Relaxed structures: HfNiGe

Films of HfNiGe with (100) faces were cut to different thicknesses. Each has the bulk's composition, and bare surfaces. The in-plane lattice was held at the bulk's, and all atoms relaxed.

The (100) surface of HfNiGe (Pnma), 6.4 Å film, relaxed in r2SCAN:
12
Lattice="3.8492 0 0 0 7.2683 0 0 0 19.2419" pbc="T T F"
Ge 0.962 3.069 6.565
Ni 2.887 4.023 7.416
Hf 2.887 1.416 7.708
Hf 0.962 5.712 8.078
Ni 0.962 3.147 9.039
Ge 0.962 0.804 9.521
Ge 2.887 4.439 9.721
Ni 2.887 6.781 10.203
Hf 2.887 2.078 11.164
Hf 0.962 5.05 11.534
Ni 0.962 0.389 11.826
Ge 2.887 6.703 12.677

The (100) surface of HfNiGe (Pnma), 6.4 Å film, relaxed in PBEsol:
12
Lattice="3.8288 0 0 0 7.2435 0 0 0 19.2419" pbc="T T F"
Ge 0.957 3.045 6.57
Ni 2.872 4.008 7.421
Hf 2.872 1.401 7.73
Hf 0.957 5.711 8.082
Ni 0.957 3.136 9.043
Ge 0.957 0.807 9.531
Ge 2.872 4.429 9.71
Ni 2.872 6.758 10.199
Hf 2.872 2.09 11.16
Hf 0.957 5.023 11.512
Ni 0.957 0.386 11.821
Ge 2.872 6.667 12.672

The (100) surface of HfNiGe (Pnma), 9.7 Å film, relaxed in r2SCAN:
18
Lattice="3.8492 0 0 0 7.2683 0 0 0 22.4647" pbc="T T F"
Ge 0.962 3.029 6.551
Ni 2.887 4.034 7.345
Hf 2.887 1.413 7.766
Hf 0.962 5.763 8.009
Ni 0.962 3.146 9.006
Ge 0.962 0.763 9.619
Ge 2.887 4.52 9.598
Ni 2.887 6.823 10.342
Hf 2.887 2.204 11.057
Hf 0.962 5.064 11.407
Ni 0.962 0.445 12.122
Ge 2.887 6.505 12.845
Ge 0.962 2.748 12.866
Ni 2.887 4.123 13.458
Hf 2.887 1.505 14.456
Hf 0.962 5.855 14.699
Ni 0.962 3.235 15.12
Ge 2.887 4.24 15.914

The (100) surface of HfNiGe (Pnma), 9.7 Å film, relaxed in PBEsol:
18
Lattice="3.8288 0 0 0 7.2435 0 0 0 22.4647" pbc="T T F"
Ge 0.957 3.001 6.572
Ni 2.872 4.015 7.364
Hf 2.872 1.392 7.798
Hf 0.957 5.764 8.028
Ni 0.957 3.136 9.021
Ge 0.957 0.768 9.641
Ge 2.872 4.51 9.606
Ni 2.872 6.801 10.341
Hf 2.872 2.206 11.057
Hf 0.957 5.037 11.408
Ni 0.957 0.442 12.124
Ge 2.872 6.476 12.824
Ge 0.957 2.734 12.859
Ni 2.872 4.108 13.443
Hf 2.872 1.479 14.436
Hf 0.957 5.851 14.667
Ni 0.957 3.229 15.1
Ge 2.872 4.242 15.893

The (100) surface of HfNiGe (Pnma), 12.9 Å film, relaxed in r2SCAN:
24
Lattice="3.8492 0 0 0 7.2683 0 0 0 25.6874" pbc="T T F"
Ge 0.962 3.02 6.531
Ni 2.887 4.031 7.326
Hf 2.887 1.417 7.762
Hf 0.962 5.762 8.004
Ni 0.962 3.145 8.98
Ge 0.962 0.775 9.619
Ge 2.887 4.508 9.581
Ni 2.887 6.82 10.309
Hf 2.887 2.215 11.085
Hf 0.962 5.031 11.377
Ni 0.962 0.449 12.107
Ge 2.887 6.436 12.758
Ge 0.962 2.802 12.929
Ni 2.887 4.083 13.581
Hf 2.887 1.397 14.31
Hf 0.962 5.849 14.603
Ni 0.962 3.186 15.378
Ge 0.962 0.874 16.106
Ge 2.887 4.41 16.068
Ni 2.887 6.779 16.707
Hf 2.887 2.128 17.683
Hf 0.962 5.051 17.925
Ni 0.962 0.397 18.362
Ge 2.887 6.654 19.156

The (100) surface of HfNiGe (Pnma), 12.9 Å film, relaxed in PBEsol:
24
Lattice="3.8288 0 0 0 7.2435 0 0 0 25.6874" pbc="T T F"
Ge 0.957 2.994 6.563
Ni 2.872 4.012 7.358
Hf 2.872 1.396 7.808
Hf 0.957 5.767 8.036
Ni 0.957 3.134 9.008
Ge 2.872 4.5 9.599
Ge 0.957 0.78 9.653
Ni 2.872 6.799 10.321
Hf 2.872 2.219 11.093
Hf 0.957 5.006 11.391
Ni 0.957 0.446 12.121
Ge 2.872 6.408 12.754
Ge 0.957 2.786 12.933
Ni 2.872 4.068 13.566
Hf 2.872 1.384 14.297
Hf 0.957 5.841 14.594
Ni 0.957 3.177 15.366
Ge 2.872 4.402 16.035
Ge 0.957 0.878 16.088
Ni 2.872 6.756 16.679
Hf 2.872 2.145 17.652
Hf 0.957 5.018 17.88
Ni 0.957 0.39 18.33
Ge 2.872 6.616 19.124
